Crystal record: AgZnVO4 (P4122)

The starting structure is that of LiZnNbO4 (P4122), with Nb replaced by V, and Li replaced by Ag.

Method
VASP relaxed the atoms and the lattice in PBE+U, with PBE PAW potentials (O, V_pv, Zn, Ag), a 520 eV cutoff, Gaussian smearing of 0.05 eV, U = 3.25 eV on V d and 4×4×3 k-points along the computed cell's own vectors. r2SCAN was run once at that geometry, with no U, from the same starting spins. The spins are collinear and spin–orbit coupling is left out, so no moment has an orbital part. An atom's moment is the part within a sphere round it, so the atoms' moments needn't add up to the cell's.

Computing times, on virtual CPUs of a shared server
Method | k-points | Work | Runs | Total CPU time
PBE+U (VASP) | 4×4×3 | 1 cell of 28 atoms, relaxed | 4 | 2.9 h
r2SCAN (VASP) | 4×4×3 | 1 cell of 28 atoms, fixed geometry | 1 | 71 min
A total includes any relaxation, mostly from another method's geometry, and further runs for band edges, spin states, other properties or references, whose cells and meshes can differ.

The PBE+U formation energy is against the pure elements, each relaxed by the same method but with no U on V. It includes the fitted corrections of Wang et al. (2021) that the Materials Project uses: −0.687 eV for each O and −1.700 eV for each V. In a test on known compounds, such values lay typically 0.05 eV per atom from measured enthalpies, and over 0.18 in one case of ten. It doesn't show whether the crystal is stable against other compounds.

Results
Net spin moment of the 28-atom cell: PBE+U gives 0.00 μB, r2SCAN gives 0.00 μB
Formation energy: PBE+U gives −1.639 eV/atom
Volume: PBE+U gives 11.97 Å³ per atom

In PBE+U the state given has no atom with a moment of 0.1 μB or more, and a gap at the computed k-points. Its spins started with sizes of 3 μB on V. The crystal was first relaxed from a start with parallel spins, and two other patterns of signs were then tried at that geometry. Both ended with much the same moments as the first. An order that wasn't tried may lie lower. The relaxation kept the symmetry of the atoms and their starting spins. Any distortions of under 0.02 Å were then averaged out.

Structure
The crystal is tetragonal, P4122 (No. 91), with a = 6.308 Å, c = 8.423 Å. These and the sites are of the conventional cell, and the computed one has 28 atoms.

Element | Site | Position | Spin moment in PBE+U (μB) | Spin moment in r2SCAN (μB)
O | 8d | 0.0295, 0.3041, 0.2033 | 0.00 | 0.00
O | 8d | 0.2871, 0.5221, 0.0241 | 0.00 | 0.00
V | 4b | 1/2, 0.7741, 0 | 0.00 | 0.00
Zn | 4c | 0.7239, 0.2761, 0.1250 | 0.00 | 0.00
Ag | 4a | 0, 0.7922, 0 | 0.00 | 0.00